Relaxed structures: Ga7As5Sb2

In Ga7As5Sb2, one Sb atom in 6 (site 1 of 2) was replaced by Si, S or Te. All runs used one cell of 42 atoms, in which the atoms and the lattice relaxed.

Ga7As5Sb2 (Cm), relaxed in r2SCAN (our DFT code):
{"group": "Cm", "cell": {"a": 7.11, "b": 4.105, "c": 23.613, "beta": 95.77}, "sites": [["As", "2a", 0.0366, 0, 0.1095], ["As", "2a", 0.2491, 0.5, 0.2475], ["As", "2a", 0.3238, 0, 0.9715], ["As", "2a", 0.3928, 0.5, 0.6785], ["As", "2a", 0.4618, 0, 0.3855], ["Ga", "2a", 0.0016, 0, 0.0049], ["Ga", "2a", 0.0706, 0.5, 0.7118], ["Ga", "2a", 0.1396, 0, 0.4188], ["Ga", "2a", 0.2143, 0.5, 0.1429], ["Ga", "2a", 0.2892, 0, 0.8675], ["Ga", "2a", 0.3581, 0.5, 0.5743], ["Ga", "2a", 0.4269, 0, 0.2808], ["Sb", "2a", 0.1082, 0.5, 0.8246], ["Sb", "2a", 0.1772, 0, 0.5317]]}

Ga7As5Sb2 (Cm), relaxed in PBEsol (our DFT code):
{"group": "Cm", "cell": {"a": 7.094, "b": 4.096, "c": 23.562, "beta": 95.77}, "sites": [["As", "2a", 0.0366, 0, 0.1097], ["As", "2a", 0.2491, 0.5, 0.2476], ["As", "2a", 0.3239, 0, 0.9717], ["As", "2a", 0.3928, 0.5, 0.6785], ["As", "2a", 0.4619, 0, 0.3855], ["Ga", "2a", 0.0017, 0, 0.005], ["Ga", "2a", 0.0706, 0.5, 0.7118], ["Ga", "2a", 0.1396, 0, 0.4187], ["Ga", "2a", 0.2144, 0.5, 0.1429], ["Ga", "2a", 0.2893, 0, 0.8677], ["Ga", "2a", 0.3581, 0.5, 0.5744], ["Ga", "2a", 0.4268, 0, 0.2807], ["Sb", "2a", 0.1082, 0.5, 0.8245], ["Sb", "2a", 0.1771, 0, 0.5314]]}

Ga7As5Sb2 (Cm), relaxed in SG4 (VASP):
{"group": "Cm", "cell": {"a": 7.082, "b": 4.089, "c": 23.53, "beta": 95.77}, "sites": [["As", "2a", 0.0366, 0, 0.1097], ["As", "2a", 0.2491, 0.5, 0.2476], ["As", "2a", 0.3239, 0, 0.9719], ["As", "2a", 0.3929, 0.5, 0.6786], ["As", "2a", 0.4618, 0, 0.3855], ["Ga", "2a", 0.0016, 0, 0.005], ["Ga", "2a", 0.0706, 0.5, 0.7118], ["Ga", "2a", 0.1395, 0, 0.4185], ["Ga", "2a", 0.2143, 0.5, 0.1428], ["Ga", "2a", 0.2893, 0, 0.8679], ["Ga", "2a", 0.3581, 0.5, 0.5745], ["Ga", "2a", 0.4268, 0, 0.2806], ["Sb", "2a", 0.1082, 0.5, 0.8244], ["Sb", "2a", 0.177, 0, 0.5313]]}

Ga7As5Sb2 (Cm), relaxed in HSE06 (our DFT code):
{"group": "Cm", "cell": {"a": 7.122, "b": 4.111, "c": 23.624, "beta": 95.77}, "sites": [["As", "2a", 0.0364, 0, 0.1094], ["As", "2a", 0.2492, 0.5, 0.2477], ["As", "2a", 0.3237, 0, 0.9711], ["As", "2a", 0.3928, 0.5, 0.6785], ["As", "2a", 0.462, 0, 0.3859], ["Ga", "2a", 0.0015, 0, 0.0045], ["Ga", "2a", 0.0707, 0.5, 0.7122], ["Ga", "2a", 0.1399, 0, 0.4196], ["Ga", "2a", 0.2142, 0.5, 0.1428], ["Ga", "2a", 0.2889, 0, 0.8666], ["Ga", "2a", 0.3581, 0.5, 0.574], ["Ga", "2a", 0.427, 0, 0.281], ["Sb", "2a", 0.1083, 0.5, 0.8248], ["Sb", "2a", 0.1774, 0, 0.5321]]}

Si substituting for Sb (site 1 of 2) in Ga7As5Sb2 (Cm), 1 in 6, relaxed in r2SCAN (our DFT code):
42
Lattice="6.1132 -3.5267 -0.0004 -6.1132 -3.5267 -0.0004 0 2.3486 -23.449" pbc="T T T"
As -2.038 -3.531 -22.787
As 2.038 -3.53 -22.778
As 0 -0.004 -22.786
Ga -2.038 -3.529 -20.351
Ga 0.001 -0.002 -20.351
Ga 2.038 -3.528 -20.339
Sb -4.075 -2.359 -19.296
Sb -0.005 -2.352 -19.297
Sb 4.08 -2.352 -19.297
Ga -4.075 -2.353 -16.634
Ga 0.001 -2.355 -16.635
Ga 4.075 -2.355 -16.635
As 0.005 -4.704 -15.843
As -2.043 -1.177 -15.842
As 2.038 -1.187 -15.844
Ga 0.151 -4.609 -13.383
Ga 2.038 -1.347 -13.383
Ga -2.189 -1.082 -13.382
Sb -2.038 -3.53 -12.469
Sb 0 -0.003 -12.469
Si 2.038 -3.532 -12.44
Ga 2.038 -3.526 -10.015
Ga -2.038 -3.526 -9.83
Ga 0 0.001 -9.83
As 0.022 -2.364 -9.08
As 4.054 -2.364 -9.08
As -4.075 -2.327 -9.079
Ga 0.009 -2.356 -6.632
Ga 4.067 -2.356 -6.632
Ga -4.075 -2.341 -6.631
As -0.005 -4.705 -5.833
As -2.032 -1.179 -5.833
As 2.038 -1.17 -5.833
Ga -0.002 -4.703 -3.384
Ga -2.036 -1.177 -3.384
Ga 2.038 -1.174 -3.384
As -2.038 -3.528 -2.583
As 2.038 -3.528 -2.588
As 0 -0.001 -2.583
Ga -2.039 -3.527 -0.134
Ga 2.038 -3.529 -0.137
Ga 0.001 0 -0.133

Si substituting for Sb (site 1 of 2) in Ga7As5Sb2 (Cm), 1 in 6, relaxed in PBEsol (our DFT code):
42
Lattice="6.1 -3.5207 -0.0005 -6.1 -3.5207 -0.0005 0 2.3439 -23.4007" pbc="T T T"
As -2.034 -3.525 -22.742
As 2.033 -3.524 -22.732
As 0 -0.004 -22.742
Ga -2.034 -3.523 -20.31
Ga 2.033 -3.522 -20.296
Ga 0.001 -0.002 -20.31
Sb -0.005 -2.348 -19.25
Sb 4.072 -2.348 -19.25
Sb -4.067 -2.356 -19.25
Ga 0.002 -2.352 -16.598
Ga 4.065 -2.352 -16.598
Ga -4.067 -2.349 -16.597
As 0.004 -4.696 -15.809
As -2.038 -1.176 -15.808
As 2.033 -1.183 -15.809
Ga 0.153 -4.603 -13.355
Ga 2.033 -1.35 -13.355
Ga -2.187 -1.083 -13.355
Sb -2.034 -3.523 -12.446
Si 2.033 -3.524 -12.407
Sb 0 -0.003 -12.445
Ga 2.033 -3.521 -9.989
Ga -2.033 -3.521 -9.814
Ga 0 0 -9.813
As 0.022 -2.361 -9.065
As 4.044 -2.361 -9.065
As -4.067 -2.322 -9.065
Ga 0.008 -2.352 -6.619
Ga 4.058 -2.352 -6.619
Ga -4.067 -2.338 -6.619
As -0.005 -4.698 -5.825
As -2.028 -1.177 -5.824
As 2.033 -1.168 -5.824
Ga -0.002 -4.696 -3.378
Ga -2.031 -1.175 -3.377
Ga 2.033 -1.173 -3.377
As -2.034 -3.522 -2.58
As 2.033 -3.523 -2.585
As 0.001 -0.001 -2.58
Ga -2.035 -3.52 -0.133
Ga 2.033 -3.523 -0.136
Ga 0.002 0.001 -0.132

Si substituting for Sb (site 1 of 2) in Ga7As5Sb2 (Cm), 1 in 6, relaxed in SG4 (VASP):
42
Lattice="6.0865 -3.5127 -0.0006 -6.0865 -3.5127 -0.0006 0 2.338 -23.3713" pbc="T T T"
As -2.029 -3.515 -22.718
As 2.029 -3.514 -22.707
As 0.001 -0.003 -22.717
Ga -2.029 -3.518 -20.29
Ga 2.029 -3.517 -20.274
Ga 0.001 -0.005 -20.289
Sb -4.058 -2.354 -19.222
Sb -0.006 -2.345 -19.222
Sb 4.063 -2.345 -19.222
Ga -4.058 -2.344 -16.574
Ga 0.002 -2.348 -16.574
Ga 4.056 -2.348 -16.574
As 0.004 -4.687 -15.787
As -2.033 -1.174 -15.786
As 2.029 -1.181 -15.787
Ga 0.157 -4.591 -13.338
Ga 2.029 -1.351 -13.338
Ga -2.186 -1.078 -13.337
Sb -2.029 -3.517 -12.428
Si 2.029 -3.517 -12.386
Sb 0 -0.004 -12.428
Ga 2.029 -3.511 -9.977
Ga -2.029 -3.511 -9.8
Ga 0 0.001 -9.799
As 0.023 -2.355 -9.053
As 4.035 -2.355 -9.053
As -4.058 -2.314 -9.053
Ga -4.058 -2.333 -6.611
Ga 0.008 -2.348 -6.611
Ga 4.049 -2.348 -6.611
As -0.006 -4.688 -5.818
As -2.023 -1.175 -5.817
As 2.029 -1.166 -5.817
Ga -0.002 -4.685 -3.375
Ga -2.027 -1.172 -3.375
Ga 2.029 -1.17 -3.375
As -2.029 -3.513 -2.579
As 2.029 -3.515 -2.584
As 0.001 -0.001 -2.578
Ga -2.031 -3.509 -0.135
Ga 2.029 -3.512 -0.14
Ga 0.002 0.004 -0.135

Si substituting for Sb (site 1 of 2) in Ga7As5Sb2 (Cm), 1 in 6, relaxed in HSE06 (our DFT code):
42
Lattice="6.125 -3.5346 0.0004 -6.125 -3.5346 0.0004 0 2.3595 -23.5268" pbc="T T T"
As -2.042 -3.532 -22.857
As 0 0.003 -22.857
As 2.042 -3.531 -22.849
Ga -2.042 -3.532 -20.412
Ga 2.042 -3.531 -20.401
Ga 0 0.003 -20.413
Sb -4.083 -2.357 -19.364
Sb -0.004 -2.351 -19.364
Sb 4.088 -2.351 -19.364
Ga -4.083 -2.352 -16.7
Ga 0.001 -2.355 -16.701
Ga 4.082 -2.355 -16.701
As 0.005 -4.708 -15.904
As -2.046 -1.173 -15.905
As 2.042 -1.182 -15.906
Ga 0.15 -4.619 -13.441
Ga 2.042 -1.348 -13.442
Ga -2.192 -1.084 -13.441
Sb -2.042 -3.535 -12.507
Si 2.042 -3.536 -12.472
Sb 0 0 -12.507
Ga 2.042 -3.535 -10.036
Ga -2.042 -3.535 -9.859
Ga 0 0 -9.86
As 0.021 -2.369 -9.107
As 4.063 -2.369 -9.107
As -4.083 -2.333 -9.107
Ga 0.008 -2.361 -6.649
Ga 4.075 -2.361 -6.649
Ga -4.083 -2.347 -6.649
As -0.005 -4.715 -5.848
As -2.037 -1.181 -5.848
As 2.042 -1.173 -5.848
Ga -0.002 -4.713 -3.39
Ga -2.04 -1.179 -3.39
Ga 2.042 -1.177 -3.39
As -2.042 -3.534 -2.587
As 2.042 -3.535 -2.591
As 0 0 -2.588
Ga -2.043 -3.534 -0.129
Ga 2.042 -3.536 -0.131
Ga 0.001 0.001 -0.129

S substituting for Sb (site 1 of 2) in Ga7As5Sb2 (Cm), 1 in 6, relaxed in r2SCAN (our DFT code):
42
Lattice="6.1386 -3.5498 0.0024 -6.1386 -3.5498 0.0024 0 2.3824 -23.3883" pbc="T T T"
As -2.046 -3.531 -22.723
As 2.046 -3.531 -22.708
As -0.001 0.019 -22.725
Ga -2.046 -3.532 -20.282
Ga 2.046 -3.531 -20.258
Ga 0 0.018 -20.285
Sb -4.092 -2.356 -19.269
Sb -0.008 -2.342 -19.268
Sb 4.101 -2.342 -19.268
Ga -4.092 -2.37 -16.626
Ga -0.013 -2.349 -16.626
Ga 4.105 -2.349 -16.626
As 0.029 -4.704 -15.839
As -2.075 -1.154 -15.842
As 2.046 -1.204 -15.843
Ga 0.108 -4.66 -13.401
Ga 2.046 -1.297 -13.404
Ga -2.154 -1.11 -13.404
S 2.046 -3.537 -12.481
Sb -2.044 -3.536 -12.417
Sb -0.002 0.013 -12.419
Ga -2.046 -3.552 -9.779
Ga 2.046 -3.551 -9.836
Ga 0 -0.002 -9.781
As -4.092 -2.361 -9.058
As 0.004 -2.369 -9.058
As 4.089 -2.369 -9.058
Ga -4.092 -2.351 -6.574
Ga 0.014 -2.375 -6.575
Ga 4.078 -2.375 -6.575
As -0.007 -4.735 -5.809
As -2.039 -1.185 -5.811
As 2.046 -1.176 -5.81
Ga -0.002 -4.733 -3.339
Ga -2.044 -1.183 -3.341
Ga 2.046 -1.181 -3.341
As -2.047 -3.547 -2.57
As 2.046 -3.548 -2.574
As 0.001 0.003 -2.572
Ga 2.046 -3.551 -0.113
Ga -2.049 -3.548 -0.111
Ga 0.002 0.002 -0.113

S substituting for Sb (site 1 of 2) in Ga7As5Sb2 (Cm), 1 in 6, relaxed in PBEsol (our DFT code):
42
Lattice="6.1267 -3.5417 0.002 -6.1267 -3.5417 0.002 0 2.3743 -23.3275" pbc="T T T"
As -2.042 -3.527 -22.668
As 0 0.015 -22.67
As 2.042 -3.526 -22.648
Ga -2.043 -3.528 -20.232
Ga 2.042 -3.527 -20.201
Ga 0 0.014 -20.234
Sb -4.084 -2.357 -19.213
Sb -0.01 -2.34 -19.214
Sb 4.095 -2.34 -19.214
Ga -4.084 -2.372 -16.579
Ga -0.015 -2.345 -16.579
Ga 4.1 -2.345 -16.579
As 0.031 -4.696 -15.799
As -2.073 -1.154 -15.801
As 2.042 -1.207 -15.801
Ga 0.113 -4.646 -13.362
Ga 2.042 -1.301 -13.364
Ga -2.156 -1.104 -13.364
Sb -2.04 -3.529 -12.383
S 2.042 -3.53 -12.432
Sb -0.002 0.013 -12.385
Ga -2.042 -3.544 -9.754
Ga 2.042 -3.542 -9.826
Ga 0 -0.002 -9.756
As -4.084 -2.352 -9.04
As 0.005 -2.366 -9.039
As 4.079 -2.366 -9.039
Ga 0.017 -2.37 -6.562
Ga 4.068 -2.37 -6.562
Ga -4.084 -2.341 -6.561
As -0.01 -4.725 -5.798
As -2.032 -1.183 -5.8
As 2.042 -1.169 -5.8
Ga -0.003 -4.723 -3.332
Ga -2.039 -1.181 -3.334
Ga 2.042 -1.177 -3.334
As -2.043 -3.539 -2.565
As 2.042 -3.541 -2.573
As 0.001 0.003 -2.567
Ga -2.045 -3.54 -0.109
Ga 2.042 -3.544 -0.114
Ga 0.003 0.002 -0.111

S substituting for Sb (site 1 of 2) in Ga7As5Sb2 (Cm), 1 in 6, relaxed in SG4 (VASP):
42
Lattice="6.1148 -3.5359 0.0023 -6.1148 -3.5359 0.0023 0 2.3727 -23.2808" pbc="T T T"
As -2.038 -3.517 -22.628
As 2.038 -3.516 -22.605
As 0 0.019 -22.631
Ga -2.039 -3.518 -20.197
Ga 2.038 -3.516 -20.16
Ga 0 0.018 -20.2
Sb -4.077 -2.35 -19.172
Sb -0.012 -2.33 -19.172
Sb 4.088 -2.33 -19.172
Ga -4.077 -2.369 -16.541
Ga -0.017 -2.34 -16.541
Ga 4.094 -2.34 -16.541
As 0.032 -4.686 -15.764
As -2.07 -1.15 -15.766
As 2.038 -1.205 -15.768
Ga 0.118 -4.635 -13.332
Ga 2.038 -1.303 -13.335
Ga -2.157 -1.099 -13.334
Sb -2.036 -3.522 -12.355
S 2.038 -3.522 -12.393
Sb -0.002 0.014 -12.357
Ga 2.038 -3.538 -9.815
Ga -2.038 -3.54 -9.73
Ga 0 -0.004 -9.732
As 0.007 -2.364 -9.022
As 4.069 -2.364 -9.022
As -4.077 -2.348 -9.022
Ga 0.018 -2.368 -6.549
Ga 4.058 -2.368 -6.549
Ga -4.077 -2.336 -6.548
As -0.011 -4.718 -5.788
As -2.027 -1.182 -5.79
As 2.038 -1.166 -5.79
Ga -0.003 -4.715 -3.326
Ga -2.035 -1.179 -3.328
Ga 2.038 -1.175 -3.328
As -2.04 -3.532 -2.562
As 2.038 -3.534 -2.571
As 0.001 0.003 -2.565
Ga -2.042 -3.532 -0.11
Ga 2.038 -3.538 -0.116
Ga 0.004 0.003 -0.112

S substituting for Sb (site 1 of 2) in Ga7As5Sb2 (Cm), 1 in 6, relaxed in HSE06 (our DFT code):
42
Lattice="6.1556 -3.5562 0.0012 -6.1556 -3.5562 0.0012 0 2.3785 -23.4522" pbc="T T T"
As -2.052 -3.547 -22.783
As 2.052 -3.546 -22.77
As 0.001 0.009 -22.784
Ga -2.052 -3.547 -20.334
Ga 2.052 -3.547 -20.312
Ga 0 0.009 -20.335
Sb -4.104 -2.369 -19.321
Sb -0.007 -2.357 -19.32
Sb 4.111 -2.357 -19.32
Ga -4.104 -2.377 -16.674
Ga -0.011 -2.357 -16.673
Ga 4.115 -2.357 -16.673
As 0.028 -4.717 -15.884
As -2.08 -1.161 -15.885
As 2.052 -1.21 -15.886
Ga 0.109 -4.674 -13.438
Ga 2.052 -1.308 -13.441
Ga -2.161 -1.118 -13.439
Sb -2.054 -3.551 -12.454
S 2.052 -3.551 -12.523
Sb 0.002 0.005 -12.455
Ga 2.052 -3.559 -9.855
Ga -2.052 -3.556 -9.808
Ga 0 0 -9.809
As -4.104 -2.369 -9.086
As 0.004 -2.372 -9.089
As 4.1 -2.372 -9.089
Ga -4.104 -2.358 -6.597
Ga 0.012 -2.378 -6.598
Ga 4.092 -2.378 -6.598
As -0.005 -4.744 -5.829
As -2.047 -1.188 -5.831
As 2.052 -1.18 -5.83
Ga -0.002 -4.743 -3.354
Ga -2.05 -1.187 -3.355
Ga 2.052 -1.185 -3.355
As -2.053 -3.556 -2.578
As 2.052 -3.557 -2.581
As 0.001 0.001 -2.579
Ga -2.054 -3.554 -0.11
Ga 2.052 -3.558 -0.113
Ga 0.002 0.002 -0.111

Te substituting for Sb (site 1 of 2) in Ga7As5Sb2 (Cm), 1 in 6, relaxed in r2SCAN (our DFT code):
42
Lattice="6.1836 -3.5702 0.0012 -6.1836 -3.5702 0.0012 0 2.3885 -23.4933" pbc="T T T"
As -2.061 -3.561 -22.842
As 2.061 -3.561 -22.837
As 0 0.009 -22.843
Ga -2.061 -3.565 -20.401
Ga 2.061 -3.565 -20.393
Ga 0 0.005 -20.402
Sb -4.122 -2.377 -19.404
Sb -0.002 -2.374 -19.404
Sb 4.125 -2.374 -19.404
Ga -4.122 -2.382 -16.765
Ga -0.007 -2.369 -16.766
Ga 4.13 -2.369 -16.766
As 0.01 -4.747 -15.989
As -2.071 -1.176 -15.991
As 2.061 -1.194 -15.99
Ga -0.054 -4.789 -13.558
Ga -2.008 -1.218 -13.559
Ga 2.061 -1.125 -13.558
Sb -2.061 -3.567 -12.461
Te 2.061 -3.567 -12.479
Sb 0 0.003 -12.462
Ga -2.061 -3.566 -9.79
Ga 0 0.004 -9.791
Ga 2.061 -3.566 -9.682
As -4.122 -2.39 -9.036
As -0.011 -2.371 -9.036
As 4.134 -2.371 -9.036
Ga -4.122 -2.377 -6.543
Ga 0 -2.377 -6.543
Ga 4.123 -2.377 -6.543
As 0 -4.756 -5.799
As -2.061 -1.186 -5.8
As 2.061 -1.186 -5.801
Ga 0 -4.76 -3.324
Ga -2.061 -1.19 -3.325
Ga 2.061 -1.189 -3.325
As -2.062 -3.569 -2.571
As 2.061 -3.569 -2.572
As 0 0.001 -2.572
Ga -2.062 -3.57 -0.107
Ga 2.061 -3.571 -0.108
Ga 0.001 0 -0.109

Te substituting for Sb (site 1 of 2) in Ga7As5Sb2 (Cm), 1 in 6, relaxed in PBEsol (our DFT code):
42
Lattice="6.1689 -3.5621 0.0016 -6.1689 -3.5621 0.0016 0 2.3857 -23.439" pbc="T T T"
As -2.057 -3.549 -22.791
As 2.056 -3.549 -22.784
As 0 0.013 -22.793
Ga -2.056 -3.555 -20.353
Ga 0 0.007 -20.355
Ga 2.056 -3.555 -20.343
Sb -4.113 -2.371 -19.354
Sb -0.003 -2.366 -19.355
Sb 4.116 -2.366 -19.355
Ga -4.113 -2.375 -16.723
Ga -0.009 -2.359 -16.723
Ga 4.121 -2.359 -16.723
As 0.012 -4.732 -15.954
As -2.068 -1.17 -15.956
As 2.056 -1.19 -15.956
Ga -0.051 -4.775 -13.523
Ga -2.005 -1.213 -13.525
Ga 2.056 -1.124 -13.525
Sb -2.056 -3.557 -12.426
Te 2.056 -3.557 -12.443
Sb 0 0.005 -12.427
Ga -2.057 -3.558 -9.766
Ga 0 0.004 -9.768
Ga 2.056 -3.557 -9.667
As -4.113 -2.384 -9.017
As -0.012 -2.365 -9.017
As 4.124 -2.365 -9.017
Ga -4.113 -2.37 -6.53
Ga 0.001 -2.372 -6.53
Ga 4.112 -2.372 -6.53
As -0.001 -4.745 -5.788
As -2.056 -1.183 -5.79
As 2.056 -1.182 -5.79
Ga -0.001 -4.75 -3.317
Ga -2.056 -1.187 -3.319
Ga 2.056 -1.187 -3.319
As -2.057 -3.561 -2.566
As 2.056 -3.562 -2.568
As 0 0.001 -2.568
Ga -2.057 -3.561 -0.106
Ga 2.056 -3.563 -0.107
Ga 0.001 0.001 -0.107

Te substituting for Sb (site 1 of 2) in Ga7As5Sb2 (Cm), 1 in 6, relaxed in SG4 (VASP):
42
Lattice="6.1573 -3.556 0.0026 -6.1573 -3.556 0.0026 0 2.3878 -23.3956" pbc="T T T"
As -2.053 -3.535 -22.753
As 0 0.021 -22.756
As 2.052 -3.535 -22.745
Ga -2.053 -3.543 -20.319
Ga 2.052 -3.543 -20.308
Ga 0 0.013 -20.322
Sb -4.105 -2.361 -19.316
Sb -0.003 -2.356 -19.316
Sb 4.108 -2.356 -19.316
Ga -4.105 -2.366 -16.689
Ga -0.01 -2.348 -16.689
Ga 4.115 -2.348 -16.689
As 0.013 -4.716 -15.924
As -2.065 -1.16 -15.927
As 2.052 -1.182 -15.927
Ga -0.05 -4.763 -13.497
Ga -2.003 -1.207 -13.5
Ga 2.052 -1.121 -13.499
Sb -2.052 -3.548 -12.394
Te 2.052 -3.548 -12.411
Sb 0 0.008 -12.397
Ga -2.053 -3.552 -9.741
Ga 0 0.004 -9.743
Ga 2.052 -3.552 -9.644
As -4.105 -2.381 -8.997
As -0.011 -2.362 -8.998
As 4.116 -2.362 -8.998
Ga -4.105 -2.365 -6.515
Ga 0.002 -2.367 -6.515
Ga 4.103 -2.367 -6.515
As -0.001 -4.736 -5.777
As -2.051 -1.18 -5.78
As 2.052 -1.179 -5.78
Ga -0.001 -4.742 -3.31
Ga -2.052 -1.186 -3.313
Ga 2.052 -1.185 -3.313
As -2.053 -3.555 -2.564
As 2.052 -3.556 -2.566
As 0.001 0.001 -2.566
Ga -2.053 -3.554 -0.106
Ga 2.052 -3.556 -0.108
Ga 0.001 0.002 -0.109

Te substituting for Sb (site 1 of 2) in Ga7As5Sb2 (Cm), 1 in 6, relaxed in HSE06 (our DFT code):
42
Lattice="6.1978 -3.5786 0.0001 -6.1978 -3.5786 0.0001 0 2.3864 -23.5462" pbc="T T T"
As -2.066 -3.578 -22.891
As 2.066 -3.578 -22.887
As 0 0.001 -22.891
Ga -2.066 -3.578 -20.442
Ga 2.066 -3.578 -20.435
Ga 0 0.001 -20.442
Sb -4.132 -2.387 -19.446
Sb -0.002 -2.384 -19.446
Sb 4.134 -2.384 -19.446
Ga -4.132 -2.394 -16.802
Ga -0.007 -2.381 -16.802
Ga 4.139 -2.381 -16.802
As 0.01 -4.765 -16.027
As -2.076 -1.186 -16.027
As 2.066 -1.204 -16.027
Ga -0.053 -4.802 -13.588
Ga -2.013 -1.223 -13.588
Ga 2.066 -1.131 -13.588
Sb -2.066 -3.578 -12.492
Te 2.066 -3.578 -12.511
Sb 0 0.001 -12.492
Ga -2.066 -3.579 -9.815
Ga 0 0 -9.815
Ga 2.066 -3.579 -9.705
As -4.132 -2.399 -9.065
As -0.012 -2.379 -9.065
As 4.144 -2.379 -9.065
Ga -4.132 -2.386 -6.565
Ga 0 -2.386 -6.565
Ga 4.132 -2.386 -6.565
As 0 -4.771 -5.817
As -2.066 -1.193 -5.817
As 2.066 -1.193 -5.817
Ga 0 -4.771 -3.336
Ga -2.066 -1.193 -3.336
Ga 2.066 -1.193 -3.336
As -2.066 -3.578 -2.577
As 2.066 -3.579 -2.577
As 0 0 -2.577
Ga -2.066 -3.578 -0.106
Ga 2.066 -3.579 -0.106
Ga 0.001 0 -0.106
